Relaxed structures: Re2AlB2

One point defect at a time was put into Re2AlB2: B vacancy; Al vacancy; C interstitial. The perfect cell has 25 atoms. Its lattice was held, and the atoms relaxed.

Re2AlB2 (Cmmm), relaxed in r2SCAN (VASP):
{"group": "Cmmm", "cell": {"a": 3.042, "b": 11.528, "c": 3.024}, "sites": [["Al", "2a", 0, 0, 0], ["B", "4i", 0, 0.2055, 0], ["Re", "4j", 0, 0.362, 0.5]]}

A neutral B vacancy in Re2AlB2 (Cmmm), 25-atom cell, relaxed in r2SCAN (VASP):
24
Lattice="1.5211 5.7639 3.0237 -1.5211 5.7639 -3.0237 -6.0843 0 3.0237" pbc="T T T"
Al -1.532 5.764 -3.016
B -2.956 2.437 0.004
B -0.086 2.437 -0.004
Al -1.521 5.685 0
Al -4.549 5.755 -0.001
B -1.521 8.101 0
B -0.005 9.186 0.041
Re -4.563 1.622 1.512
Re -1.521 1.619 1.501
Re -6.068 4.136 1.499
Re -3.058 4.136 1.525
Re 0.026 4.123 1.513
Re -6.092 7.371 1.511
Re -3.034 7.371 1.513
Re 0 7.383 1.523
Re -4.563 9.907 1.512
Re -1.547 9.887 1.51
B -3.044 2.36 3.02
B -4.585 3.417 3.02
B -1.516 3.422 2.983
Al -4.577 5.755 3.024
Al -1.51 5.764 3.016
B -4.561 8.124 3.027
B -3.02 9.181 3.027

A neutral B vacancy in Re2AlB2 (Cmmm), 25-atom cell, relaxed in PBEsol (VASP):
24
Lattice="1.5177 5.7763 3.0124 -1.5177 5.7763 -3.0124 -6.0706 0 3.0124" pbc="T T T"
Al -0.012 0 0.006
B -2.949 2.447 0.005
B -0.086 2.447 -0.005
Al -1.518 5.695 0
Al -4.539 5.768 0
B -1.518 8.123 0
B -0.005 9.2 0.038
Re -4.553 1.625 1.506
Re -1.517 1.625 1.494
Re -6.057 4.145 1.495
Re -3.049 4.145 1.517
Re 0.023 4.133 1.506
Re -6.081 7.386 1.504
Re -3.025 7.386 1.509
Re -0.001 7.401 1.518
Re -4.553 9.93 1.506
Re -1.541 9.91 1.506
B -3.037 2.369 3.01
B -4.573 3.418 3.009
B -1.513 3.424 2.974
Al -4.567 5.768 3.012
Al -1.506 5.776 3.006
B -4.552 8.145 3.015
B -3.015 9.194 3.016

A neutral Al vacancy in Re2AlB2 (Cmmm), 25-atom cell, relaxed in r2SCAN (VASP):
{"group": "C2/m", "cell": {"a": 6.769, "b": 11.528, "c": 6.794, "beta": 90.28}, "sites": [["Al", "4i", 0.1023, 0.5, 0.8038], ["Al", "4i", 0.1959, 0, 0.6059], ["B", "4g", 0, 0.1968, 0], ["B", "8j", 0.0976, 0.2941, 0.801], ["B", "8j", 0.1993, 0.205, 0.599], ["Re", "4h", 0, 0.3624, 0.5], ["Re", "8j", 0.1017, 0.1403, 0.3005], ["Re", "8j", 0.1998, 0.3581, 0.0999]]}

A neutral Al vacancy in Re2AlB2 (Cmmm), 25-atom cell, relaxed in PBEsol (VASP):
{"group": "C2/m", "cell": {"a": 6.746, "b": 11.553, "c": 6.777, "beta": 90.35}, "sites": [["Al", "4i", 0.1031, 0.5, 0.8042], ["Al", "4i", 0.1957, 0, 0.6066], ["B", "4g", 0, 0.1975, 0], ["B", "8j", 0.0976, 0.2939, 0.8009], ["B", "8j", 0.1992, 0.2053, 0.599], ["Re", "4h", 0, 0.3624, 0.5], ["Re", "8j", 0.1017, 0.1402, 0.3004], ["Re", "8j", 0.1999, 0.3582, 0.0998]]}

A neutral C interstitial in Re2AlB2 (Cmmm), 25-atom cell, relaxed in r2SCAN (VASP):
26
Lattice="1.5211 5.7639 3.0237 -1.5211 5.7639 -3.0237 -6.0843 0 3.0237" pbc="T T T"
C -3.043 5.764 -1.538
B -1.498 3.449 -0.045
Al -4.564 5.764 -0.042
Al -1.518 5.764 -0.026
B -1.498 8.079 -0.045
Re -4.572 1.59 1.496
Re -1.521 1.854 1.486
Re -6.075 4.174 1.476
Re -3.08 4.208 1.49
Re 0.038 4.208 1.483
Re -3.08 7.32 1.49
Re 0.038 7.319 1.483
Re -6.075 7.353 1.476
Re -1.521 9.674 1.486
Re -4.572 9.938 1.496
B -6.066 2.407 2.966
B -3.06 2.407 3.03
B -4.563 3.406 2.998
B -1.544 3.449 3.017
Al -4.563 5.764 2.998
Al -1.524 5.764 2.998
B -4.563 8.122 2.998
B -1.544 8.079 3.017
B -6.066 9.12 2.966
B -3.06 9.12 3.03
Al -4.563 5.764 6.038

A neutral C interstitial in Re2AlB2 (Cmmm), 25-atom cell, relaxed in PBEsol (VASP):
26
Lattice="1.5177 5.7763 3.0124 -1.5177 5.7763 -3.0124 -6.0706 0 3.0124" pbc="T T T"
C -3.035 5.776 -1.532
B -1.493 3.457 -0.045
Al -4.551 5.776 -0.045
Al -1.516 5.776 -0.03
B -1.493 8.096 -0.045
Re -4.564 1.595 1.493
Re -1.518 1.863 1.481
Re -6.059 4.181 1.468
Re -3.072 4.218 1.484
Re 0.036 4.218 1.478
Re -3.072 7.335 1.484
Re 0.036 7.335 1.478
Re -6.059 7.372 1.468
Re -1.518 9.69 1.481
Re -4.564 9.957 1.493
B -6.054 2.419 2.955
B -3.052 2.419 3.018
B -4.553 3.412 2.987
B -1.542 3.457 3.006
Al -4.553 5.776 2.987
Al -1.519 5.776 2.991
B -4.553 8.141 2.987
B -1.542 8.096 3.006
B -6.054 9.133 2.955
B -3.052 9.133 3.018
Al -4.554 5.776 6.018
